Cubic Sc3WO from first principles

This crystal was derived from Sc3NbO (Pm-3m) by replacing Nb by W.

We optimised the atoms and lattice with plane-wave r2SCAN in our DFT code, keeping the symmetry. For comparison we relaxed it with PBEsol (our DFT code).

Computing times, on virtual CPUs of a shared AMD EPYC server
Method | k-points | One run
r2SCAN (our DFT code) | 9×9×9 | 19 s on 1 CPU
PBEsol (our DFT code) | 9×9×9 | 9.7 s on 1 CPU
SCAN+rVV10 (VASP) | 9×9×9 | not given
r2SCAN+D3(BJ) (our DFT code) | 9×9×9 | 14 s on 1 CPU
N12-SX (VASP) | 8×8×8 | not given
HSE06 (our DFT code) | 7×7×7 | 33 s on 2 CPUs
One run is the wall time to compute the 5-atom cell from scratch, at fixed geometry with those k-points, plus any analysis of its bands, orbitals and charges, which differs between methods. N12-SX (VASP) takes its exact exchange from every second k-point along each axis.

The plasma energy is the unscreened one, from the bands' slopes on the Fermi surface, which was sampled on a fine grid of its own, and not on the k-mesh. It is not the plasmon's energy, which is shifted by transitions between bands. Among metals that have been measured, Drude fits to optical data mostly come within 10% of such values for simple and noble metals. They are up to about 40% lower for transition metals and their compounds, and lower still for strongly correlated ones. Spin-orbit coupling can matter with W: in tests on metals with 5d elements, it lowered the plasma energy by 5% typically and 17% at most. The product ρλ of resistivity and mean free path follows from the Fermi surface alone, which was sampled on a fine grid of its own, and not on the k-mesh. It assumes one mean free path λ for all electrons, and gives neither ρ nor λ by itself. The smaller it is, the less resistivity a thin film's or wire's surfaces add. As a guide to real films it is rough: among metals that have been measured, fits to resistivity against thickness match it for some, and are larger for most, at times tenfold. Spin-orbit coupling can matter with W: in tests on W and Pt, it raised ρλ by 10 to 25%.

data_Sc3WO
_symmetry_space_group_name_H-M 'Pm-3m'
_symmetry_Int_Tables_number 221
_cell_length_a 4.355
_cell_length_b 4.355
_cell_length_c 4.355
_cell_angle_alpha 90
_cell_angle_beta 90
_cell_angle_gamma 90
loop_
_atom_site_label
_atom_site_fract_x
_atom_site_fract_y
_atom_site_fract_z
O1 0.5 0.5 0.5
Sc1 0 0.5 0.5
W1 0 0 0

At 0 K, PBEsol finds an imaginary vibration in a supercell of 1080 atoms, which may only come from too few k-points, though LDA in the program VASP finds no imaginary vibration at the zone centre.

Method | Formation energy (eV/atom) | Volume per atom (Å³) | Drude plasma energy (mean over directions), in eV | Resistivity times mean free path, ρλ (mean over directions), in 10⁻¹⁶ Ω m²
r2SCAN | −1.123 | 16.52 | 3.76 | 16.5
PBEsol | −1.078 | 16.04 | 3.91 | 15.2

It has no band gap in r2SCAN, and the states at the Fermi level are mainly Sc d and W d. It has none in N12-SX or HSE06 either. LDA in the program GPAW has no result, as it didn't converge within the allowed steps.